CuNCO (Cm)

This crystal was derived from AgNCO (P21/m) by rearranging the N and O atoms into a pattern of space group Cm, then replacing Ag by Cu.

How was it computed?
Our DFT code relaxed the cell in r2SCAN+rVV10, with our DFT code's soft PAW datasets, plane waves to 500 eV, Gaussian smearing of 0.02 eV. That geometry also served for the hybrid HSE06 (our DFT code). A copy was also relaxed with rVV10 (our DFT code).

Computing times, on virtual CPUs of a shared AMD EPYC server
Method | k-points | One run
r2SCAN+rVV10 (our DFT code) | 6×6×6 | 2.8 min on 1 CPU
r2SCAN+rVV10 (VASP) | 6×6×6 | not given
rVV10 (our DFT code) | 6×6×6 | 1.7 min on 1 CPU
revTPSS (VASP) | 6×6×6 | not given
TASK (VASP) | 6×6×6 | not given
DD-r2SCANH (VASP) | 3×3×3 | not given
HSE06 (our DFT code) | 3×3×3 | 2 min on 1 CPU
One run is the wall time to compute the 16-atom cell from scratch, at fixed geometry with those k-points, plus any analysis of its bands, orbitals and charges, which differs between methods. One run of DD-r2SCANH (VASP) leaves out the run for its permittivity. Semilocal runs correct the energies, forces and stresses of HSE06 (our DFT code) for a coarse k-mesh, and a single run's time leaves them out.

The formation energy's elemental references include diamond-cubic C. The HSE06 k-mesh is coarse, which can put its gap about 0.05 eV off.

Where are the atoms?
The crystal is monoclinic (Cm). Its primitive cell in POSCAR format:
CuNCO
1.0
-1.7057 0 -5.3164
4.4225 0 -7.0089
3.0641 -5.6323 -0.8463
C N O Cu
4 4 4 4
Direct
0.448 0.2542 0.25
0.5978 0.7409 0.25
0.269 0.2395 0.745
0.774 0.7345 0.755
0.6016 0.3117 0.25
0.3407 0.7925 0.25
0.535 0.1749 0.7808
0.0042 0.7057 0.7192
0.8511 0.6871 0.25
0.9951 0.3149 0.7042
0.5409 0.7691 0.7958
0.3007 0.1975 0.25
0.7123 0.278 0.562
0.1845 0.7351 0.4894
0.945 0.9745 0.0106
0.4002 0.59 0.938

What does the calculation predict?
Property | Method and value
Band gap (eV) | r2SCAN+rVV10 gives 2.50, HSE06 gives 4.01, rVV10 gives 2.06
Formation energy (eV/atom) | r2SCAN+rVV10 gives −0.302, rVV10 gives −0.335
Volume per atom (Å³) | r2SCAN+rVV10 gives 12.49, rVV10 gives 13.38
Bulk modulus (GPa) | rVV10 gives 21

In r2SCAN+rVV10 the gap is indirect; the valence edge is mainly Cu d.

What is known of its stability?
At 0 K, rVV10 finds no imaginary vibration at the zone centre.